Crystal record: PbCdSSe (P63mc)

The starting structure is that of InSe (P6_3/mmc), with In replaced by equal parts of Cd and Pb and half of the Se replaced by S in one ordered arrangement.

The geometry is from r2SCAN (VASP, 450 eV cutoff) under symmetry constraints. Single-point runs followed with the hybrid HSE06@PBE (GPAW). Values from PBE (VASP) follow a separate relaxation.

Computing times, on virtual CPUs of a shared server
Method | k-points | One run
r2SCAN (VASP) | 8×8×2 | not given
r2SCAN (GPAW) | 8×8×2 | 6.2 min on 2 CPUs
PBE (VASP) | 8×8×2 | not given
GLLB-SC (GPAW) | 8×8×2 | 1.9 min on 2 CPUs
HSE06@PBE (GPAW) | 4×4×1 | 69 s on 2 CPUs
One run is the wall time to compute the 8-atom cell from scratch, at fixed geometry with those k-points, plus any analysis of its bands, orbitals and charges, which differs between methods.

Spin-orbit coupling is left out of the properties listed below, though the crystal holds Pb. The formation energy's elemental references include the S8 molecule. In r2SCAN, the valence edge lies off the points of symmetry and was only roughly located, which at times puts the hole mass 10% or more off.

The crystal is hexagonal, P63mc (No. 186), with a = 4.139 Å, c = 15.554 Å. Its sites are S 2b (2/3, 1/3, 0.3436); Se 2b (2/3, 1/3, 0.0762); Cd 2b (1/3, 2/3, 0.4031); Pb 2b (1/3, 2/3, 0.1772). Cd has 3 S at 2.56 and 1 Se at 2.69 Å; Pb has 3 Se at 2.86 Å.

Property | Method and value
Band gap (eV) | r2SCAN gives 1.42, HSE06@PBE gives 1.69, PBE gives 1.14
Formation energy (eV/atom) | r2SCAN gives −0.628, PBE gives −0.494
Volume per atom (Å³) | r2SCAN gives 28.85, PBE gives 29.68
Harmonic-mean electron mass (m_e) | r2SCAN gives 0.321
Harmonic-mean hole mass (m_e) | r2SCAN gives 1.08
Highest TO phonon at Γ (cm⁻¹) | PBE gives 209

In r2SCAN the gap is indirect; the valence edge is mainly Se p and S p; the conduction edge is mainly Pb p and Cd s. Local-orbital PBE in the program SIESTA disagrees on the harmonic-mean electron mass, giving 0.162 m_e. GLLB-SC in the program GPAW disagrees on the band gap, giving 2.20 eV.

At 0 K, PBE finds a vibration that is very soft or unstable.